Relaxed structures: BaSrHfZrO6

In BaSrHfZrO6, every Ba atom was replaced by Ca or Pb. Each began in the structure of BaSrHfZrO6, and the atoms and the lattice relaxed within its symmetry.

CaSrHfZrO6 (F-43m), unstable to distortion according to a learned potential, relaxed in PBEsol (Quantum ESPRESSO):
{"group": "F-43m", "cell": {"a": 8.204}, "sites": [["Ca", "4c", 0.25, 0.25, 0.25], ["Hf", "4a", 0, 0, 0], ["O", "24f", 0, 0, 0.2493], ["Sr", "4d", 0.25, 0.25, 0.75], ["Zr", "4b", 0, 0, 0.5]]}

PbSrHfZrO6 (F-43m), held on the lattice of BaSrHfZrO6, relaxed in PBEsol (Quantum ESPRESSO):
{"group": "F-43m", "cell": {"a": 8.293}, "sites": [["Hf", "4a", 0, 0, 0], ["O", "24f", 0, 0, 0.2492], ["Pb", "4c", 0.25, 0.25, 0.25], ["Sr", "4d", 0.25, 0.25, 0.75], ["Zr", "4b", 0, 0, 0.5]]}
